Relaxed structures: Ga4AlSb5

One point defect at a time was put into Ga4AlSb5: Al-on-Ga antisite (site 4 of 4); H interstitial. The perfect cell has 30 atoms. Its lattice was held, and the atoms relaxed.

A neutral Al-on-Ga antisite (site 4 of 4) in Ga4AlSb5 (Cm), 30-atom cell, relaxed in PBE (VASP):
30
Lattice="-6.6013 -3.8113 0 -6.6013 3.8113 0 2.2004 -1.2704 -17.9388" pbc="T T T"
Sb -8.8 -2.54 -17.049
Sb -4.4 -2.542 -17.049
Sb -6.602 1.271 -17.049
Al -8.801 -2.539 -14.352
Al -4.402 -2.542 -14.352
Al -6.603 1.272 -14.352
Sb -8.803 0.001 -13.453
Sb -4.402 0.001 -13.46
Sb -0.001 0.001 -13.453
Ga -8.802 0 -10.756
Al -4.401 0 -10.763
Ga 0 0 -10.756
Sb -11.002 -1.267 -9.861
Sb -6.604 -1.272 -9.861
Sb -2.197 -1.272 -9.861
Ga -11.003 -1.268 -7.171
Ga -6.604 -1.271 -7.171
Ga -2.199 -1.271 -7.171
Sb -4.402 -2.54 -6.275
Sb -6.601 1.271 -6.275
Sb -2.202 1.271 -6.275
Ga -4.4 -2.541 -3.587
Ga -6.6 1.27 -3.588
Ga -2.2 1.27 -3.587
Sb -8.801 0 -2.693
Sb -4.4 0 -2.692
Sb 0.001 -0.001 -2.693
Ga -8.8 0 -0.007
Ga -4.4 0 -0.007
Ga 0.001 -0.001 -0.007

A neutral H interstitial in Ga4AlSb5 (Cm), 30-atom cell, spin-polarized, relaxed in PBE (VASP):
31
Lattice="-6.6013 -3.8113 0 -6.6013 3.8113 0 2.2004 -1.2704 -17.9388" pbc="T T T"
H -5.459 1.906 -17.502
Sb -8.716 -2.536 -17.036
Sb -4.348 -2.466 -17.038
Sb -7.009 1.038 -16.895
Al -8.778 -2.519 -14.337
Al -4.368 -2.531 -14.341
Al -6.609 1.267 -14.247
Sb -6.577 -3.789 -13.455
Sb -4.373 0.009 -13.452
Sb -8.805 0 -13.394
Ga -6.568 -3.79 -10.751
Ga -8.79 0.008 -10.706
Ga -4.371 0.019 -10.747
Sb -10.988 -1.26 -9.852
Sb -6.572 -1.251 -9.869
Sb -2.168 -1.246 -9.877
Ga -10.962 -1.25 -7.173
Ga -6.551 -1.241 -7.186
Ga -2.143 -1.234 -7.199
Sb -8.752 -2.511 -6.31
Sb -4.34 -2.506 -6.339
Sb -6.561 1.298 -6.302
Ga -4.322 -2.498 -3.668
Ga -8.735 -2.488 -3.631
Ga -6.529 1.299 -3.623
Sb -6.517 -3.761 -2.803
Sb -4.329 0.03 -2.758
Sb -8.743 0.047 -2.747
Ga -6.264 -3.618 -0.161
Ga -8.756 -0.074 -0.081
Ga -4.437 0.076 -0.093
